Relaxed structures: Zr4NbN4

In Zr4NbN4, every Nb atom was replaced by Mo, Ta or W. Each began in the structure of Zr4NbN4, and the atoms and the lattice relaxed within its symmetry.

Zr4NbN4 (I4/m), relaxed in PBEsol (VASP):
{"group": "I4/m", "cell": {"a": 7.064, "c": 4.594}, "sites": [["N", "8h", 0.0985, 0.7027, 0], ["Nb", "2a", 0, 0, 0], ["Zr", "8h", 0.103, 0.6959, 0.5]]}

Zr4MoN4 (I4/m), relaxed in PBEsol (VASP):
{"group": "I4/m", "cell": {"a": 7.015, "c": 4.558}, "sites": [["Mo", "2a", 0, 0, 0], ["N", "8h", 0.0981, 0.7023, 0], ["Zr", "8h", 0.1017, 0.6988, 0.5]]}

Zr4TaN4 (I4/m), relaxed in PBEsol (VASP):
{"group": "I4/m", "cell": {"a": 7.045, "c": 4.605}, "sites": [["N", "8h", 0.0977, 0.7052, 0], ["Ta", "2a", 0, 0, 0], ["Zr", "8h", 0.1008, 0.6969, 0.5]]}

Zr4WN4 (I4/m), relaxed in r2SCAN (VASP):
{"group": "I4/m", "cell": {"a": 7.048, "c": 4.592}, "sites": [["N", "8h", 0.0973, 0.7033, 0], ["W", "2a", 0, 0, 0], ["Zr", "8h", 0.0971, 0.7024, 0.5]]}

Zr4WN4 (I4/m), relaxed in PBEsol (VASP):
{"group": "I4/m", "cell": {"a": 7.0, "c": 4.561}, "sites": [["N", "8h", 0.097, 0.7056, 0], ["W", "2a", 0, 0, 0], ["Zr", "8h", 0.0978, 0.7006, 0.5]]}
